Relaxed structures: WMnAs

Films of WMnAs with (100) faces were cut to different thicknesses. Each has the bulk's composition, and bare surfaces. Indices refer to the conventional cell of the ordered crystal (P4/nmm). The in-plane lattice was held at the bulk's, and all atoms relaxed.

The (100) surface of WMnAs (P4/nmm), 3.8 Å film, relaxed in PBE (GPAW) (doubtful):
6
Lattice="3.7742 0 0 0 5.9631 0 0 0 14.8865" pbc="T T F"
As 1.887 4.534 5.932
Mn 0 0.133 6.826
W 1.887 2.171 7.074
W 0 3.792 7.812
Mn 1.887 5.83 8.06
As 0 1.429 8.954

The (100) surface of WMnAs (P4/nmm), 5.7 Å film, relaxed in PBE (GPAW) (doubtful):
9
Lattice="3.7742 0 0 0 5.9631 0 0 0 16.773" pbc="T T F"
As 1.887 4.36 6.338
Mn 0 0.133 6.588
W 1.887 1.69 6.613
As 0 1.69 8.386
W 0 4.208 8.386
Mn 1.887 5.88 8.386
Mn 0 0.133 10.185
W 1.887 1.69 10.16
As 1.887 4.36 10.435

The (100) surface of WMnAs (P4/nmm), 7.5 Å film, relaxed in PBE (GPAW) (doubtful):
12
Lattice="3.7742 0 0 0 5.9631 0 0 0 18.6595" pbc="T T F"
As 1.887 4.38 6.289
Mn 0 0.169 6.593
W 1.887 1.71 6.573
W 0 4.218 8.261
Mn 1.887 0.012 8.385
As 0 1.678 8.461
As 1.887 4.285 10.199
Mn 0 5.951 10.274
W 1.887 1.745 10.399
W 0 4.253 12.086
Mn 1.887 5.794 12.066
As 0 1.583 12.371

The (100) surface of WMnAs (P4/nmm), 9.4 Å film, relaxed in PBE (GPAW) (doubtful):
15
Lattice="3.7742 0 0 0 5.9631 0 0 0 20.5459" pbc="T T F"
As 1.887 4.365 6.319
Mn 0 0.172 6.586
W 1.887 1.726 6.667
W 0 4.162 8.263
Mn 1.887 5.9 8.392
As 0 1.608 8.489
W 1.887 1.873 10.273
As 1.887 4.372 10.273
Mn 0 5.881 10.273
As 0 1.608 12.057
Mn 1.887 5.9 12.154
W 0 4.162 12.283
W 1.887 1.726 13.879
Mn 0 0.172 13.96
As 1.887 4.365 14.227
